Computed properties of TaMo5 (C2/m)

This crystal was built from TiMo5 (C2/m) by replacing Ti by Ta.

Method
Our DFT code relaxed the cell in r2SCAN, with our DFT code's soft PAW datasets, plane waves to 500 eV, Gaussian smearing of 0.1 eV. A copy was also relaxed with PBEsol (our DFT code).

Computing times, on virtual CPUs of a shared AMD EPYC server
Method | k-points | One run
r2SCAN (our DFT code) | 11×11×9 | 1.8 min on 1 CPU
PBEsol (our DFT code) | 11×11×9 | 69 s on 1 CPU
SCAN (VASP) | 11×11×9 | not given
HSE06 (our DFT code) | 9×9×7 | 2.6 min on 8 CPUs
HISS (our DFT code) | 9×9×7 | 2.6 min on 8 CPUs
One run is the wall time to compute the 6-atom cell from scratch, at fixed geometry with those k-points, plus any analysis of its bands, orbitals and charges, which differs between methods.

The plasma energy is the unscreened one, from the bands' slopes on the Fermi surface, which was sampled on a fine grid of its own, and not on the k-mesh. It is not the plasmon's energy, which is shifted by transitions between bands. Among metals that have been measured, Drude fits to optical data mostly come within 10% of such values for simple and noble metals. They are up to about 40% lower for transition metals and their compounds, and lower still for strongly correlated ones. The mean over directions is a root mean square. Spin-orbit coupling can matter with Ta: in tests on metals with 5d elements, it lowered the plasma energy by 5% typically and 17% at most. The resistivity is only the part that phonons cause in a perfect, ordered crystal, by the Boltzmann equation with harmonic phonons and no thermal expansion. In tests, half of 74 compounds measured 1.1 to 2 times r2SCAN's value, or 1.2 to 2.1 times PBEsol's, in part from their defects. A quarter measured more, carbides often several times as much, and a few about a third less than was computed. Spin-orbit coupling is left out, and can matter with Ta: in tests with Ta, W, Re, Ir and Pt, leaving it out put the resistivity 4 to 36% low. The mean over directions is the inverse of the mean conductivity, and is near a polycrystal's value.

Structure
data_TaMo5
_symmetry_space_group_name_H-M 'C2/m'
_symmetry_Int_Tables_number 12
_cell_length_a 9.521
_cell_length_b 4.489
_cell_length_c 5.49
_cell_angle_alpha 90
_cell_angle_beta 125.2
_cell_angle_gamma 90
loop_
_atom_site_label
_atom_site_fract_x
_atom_site_fract_y
_atom_site_fract_z
Ta1 0 0 0
Mo1 0 0 0.5
Mo2 0.6693 0 0.0008
Mo3 0.3359 0 0.5056

Properties
Formation energy (eV/atom): r2SCAN gives −0.087, PBEsol gives −0.083
Volume per atom (Å³): r2SCAN gives 15.98, PBEsol gives 15.66
Resistivity from phonons at 300 K (mean over directions), in μΩ cm: r2SCAN gives 5.42, PBEsol gives 5.15
Drude plasma energy (mean over directions), in eV: r2SCAN gives 7.37, PBEsol gives 7.67

It has no band gap in r2SCAN, and the states at the Fermi level are mainly Mo d. It has none in HSE06 or HISS either.

Stability
At 0 K, r2SCAN finds no imaginary vibration in a supercell of 192 atoms.